Relaxed structures: CaZn3Ge2

Films of CaZn3Ge2 were cut with (001) or (110) faces. Each has the bulk's composition, and bare surfaces. Indices refer to the conventional cell of the ordered crystal (C2/m). The in-plane lattice was held at the bulk's, and all atoms relaxed.

CaZn3Ge2 (C2/m), relaxed in PBEsol:
{"group": "C2/m", "cell": {"a": 15.928, "b": 4.05, "c": 7.531, "beta": 115.69}, "sites": [["Ca", "4i", 0.1421, 0, 0.0557], ["Ge", "4i", 0.0158, 0.5, 0.1787], ["Ge", "4i", 0.2071, 0, 0.7157], ["Zn", "4i", 0.048, 0, 0.3995], ["Zn", "4i", 0.0982, 0.5, 0.6775], ["Zn", "4i", 0.1856, 0.5, 0.4503]]}

The (001) surface of CaZn3Ge2 (C2/m), 13.5 Å film, relaxed in r2SCAN:
24
Lattice="4.0716 0 0 -2.0358 8.0127 0 0 0 25.7615" pbc="T T F"
Ca 0 1.996 6.793
Ge 0 7.798 7.073
Ge 2.036 3.866 7.971
Zn 0 5.507 8.068
Zn 2.036 7.532 8.627
Zn 2.036 1.536 9.14
Zn 0 3.316 9.822
Zn 2.036 5.324 10.126
Zn 0 7.373 10.51
Ge 0 0.999 10.914
Ge 0 5.137 11.64
Ca 2.036 2.655 12.516
Ca 2.036 6.878 13.246
Ge 0 4.396 14.122
Ge 2.036 0.521 14.848
Zn 0 2.16 15.252
Zn 2.036 4.209 15.635
Zn 0 6.217 15.94
Zn 2.036 7.997 16.621
Zn 2.036 2 17.135
Zn 0 4.025 17.694
Ge 2.036 5.667 17.79
Ge 0 1.735 18.689
Ca 0 7.537 18.968

The (001) surface of CaZn3Ge2 (C2/m), 13.5 Å film, relaxed in PBEsol:
24
Lattice="4.051 0 0 -2.0255 7.9644 0 0 0 25.7615" pbc="T T F"
Ca 0 2.033 6.859
Ge 0 7.807 7.104
Ge 2.025 3.896 7.988
Zn 0 5.535 8.16
Zn 2.025 7.521 8.658
Zn 2.025 1.567 9.179
Zn 0 3.308 9.832
Zn 2.025 5.334 10.154
Zn 0 7.348 10.55
Ge 0 1 10.955
Ge 0 5.103 11.656
Ca 2.025 2.654 12.504
Ca 2.025 6.822 13.258
Ge 0 4.373 14.106
Ge 2.025 0.511 14.806
Zn 0 2.127 15.212
Zn 2.025 4.141 15.608
Zn 0 6.168 15.93
Zn 2.025 7.908 16.582
Zn 2.025 1.954 17.103
Zn 0 3.94 17.601
Ge 2.025 5.579 17.773
Ge 0 1.669 18.657
Ca 0 7.443 18.902

The (110) surface of CaZn3Ge2 (C2/m), 7.8 Å film, relaxed in r2SCAN:
24
Lattice="7.5727 0.0431 0 -3.4421 7.5166 0 0 0 20.4183" pbc="T T F"
Zn 1.338 6.936 6.765
Ge 0.243 4.824 6.99
Ca 4.851 5.724 7.056
Zn 2.051 3.276 7.669
Ge 1.438 0.887 8.008
Zn 4.189 1.719 8.002
Ge 6.447 0.519 8.159
Zn -0.329 6.724 8.839
Zn 2.049 5.623 9.041
Ge 4.014 4.005 9.265
Ca -0.559 3.164 9.544
Zn 2.568 1.759 10.117
Zn 5.017 0.488 10.301
Ca -2.87 6.556 10.874
Ge 0.129 5.759 11.153
Zn 2.094 4.141 11.378
Zn 4.472 3.04 11.579
Ge 1.138 1.729 12.259
Zn 3.396 0.528 12.416
Ge 6.148 1.36 12.41
Zn 2.092 6.487 12.749
Ca -0.708 4.04 13.362
Ge 3.9 4.94 13.428
Zn 2.805 2.827 13.653

The (110) surface of CaZn3Ge2 (C2/m), 7.8 Å film, relaxed in PBEsol:
24
Lattice="7.5299 0.006 0 -3.4592 7.4545 0 0 0 20.4183" pbc="T T F"
Zn 1.256 6.873 6.775
Ge 0.195 4.738 7.005
Ca 4.763 5.617 7.061
Zn 2.047 3.251 7.686
Ge 1.437 0.863 7.982
Zn 4.174 1.696 7.994
Ge 6.419 0.468 8.177
Zn -0.393 6.616 8.842
Zn 1.999 5.555 9.058
Ge 4.001 3.956 9.279
Ca -0.551 3.122 9.569
Zn 2.554 1.711 10.114
Zn 4.978 0.476 10.305
Ca -2.906 6.514 10.849
Ge 0.071 5.685 11.139
Zn 2.073 4.087 11.361
Zn 4.465 3.025 11.576
Ge 1.112 1.719 12.241
Zn 3.358 0.491 12.424
Ge 6.095 1.324 12.437
Zn 2.026 6.39 12.732
Ca -0.69 4.025 13.357
Ge 3.878 4.904 13.414
Zn 2.817 2.769 13.644
